Relaxed structures: TiNbSi2

Films of TiNbSi2 with (010) faces were cut to different thicknesses. Each has the bulk's composition, and bare surfaces. Indices refer to the conventional cell of the ordered crystal (Cmmm). The in-plane lattice was held at the bulk's, and all atoms relaxed.

The (010) surface of TiNbSi2 (Cmmm), 4.5 Å film, relaxed in PBEsol (GPAW):
8
Lattice="3.5378 0 0 0 7.5163 0 0 0 15.2447" pbc="T T F"
Ti 1.769 0 6.578
Si 0 1.846 6.65
Nb 1.769 3.758 6.575
Si 0 5.671 6.65
Si 1.769 1.846 8.595
Si 1.769 5.671 8.595
Ti 0 0 8.667
Nb 0 3.758 8.669

The (010) surface of TiNbSi2 (Cmmm), 6.7 Å film, relaxed in PBEsol (GPAW):
12
Lattice="3.5378 0 0 0 7.5163 0 0 0 17.4894" pbc="T T F"
Nb 1.769 3.758 6.542
Ti 1.769 0 6.596
Si 0 1.857 6.669
Si 0 5.66 6.669
Ti 0 0 8.745
Si 1.769 1.853 8.745
Nb 0 3.758 8.745
Si 1.769 5.663 8.745
Si 0 1.857 10.82
Si 0 5.66 10.82
Ti 1.769 0 10.894
Nb 1.769 3.758 10.948

The (010) surface of TiNbSi2 (Cmmm), 9.0 Å film, relaxed in PBEsol (GPAW):
16
Lattice="3.5378 0 0 0 7.5163 0 0 0 19.7341" pbc="T T F"
Ti 1.769 0 6.524
Nb 1.769 3.758 6.467
Si 0 1.858 6.623
Si 0 5.658 6.623
Nb 0 3.758 8.635
Ti 0 0 8.695
Si 1.769 1.841 8.808
Si 1.769 5.675 8.808
Si 0 1.841 10.926
Si 0 5.675 10.926
Ti 1.769 0 11.039
Nb 1.769 3.758 11.099
Si 1.769 1.858 13.112
Si 1.769 5.658 13.112
Ti 0 0 13.21
Nb 0 3.758 13.267
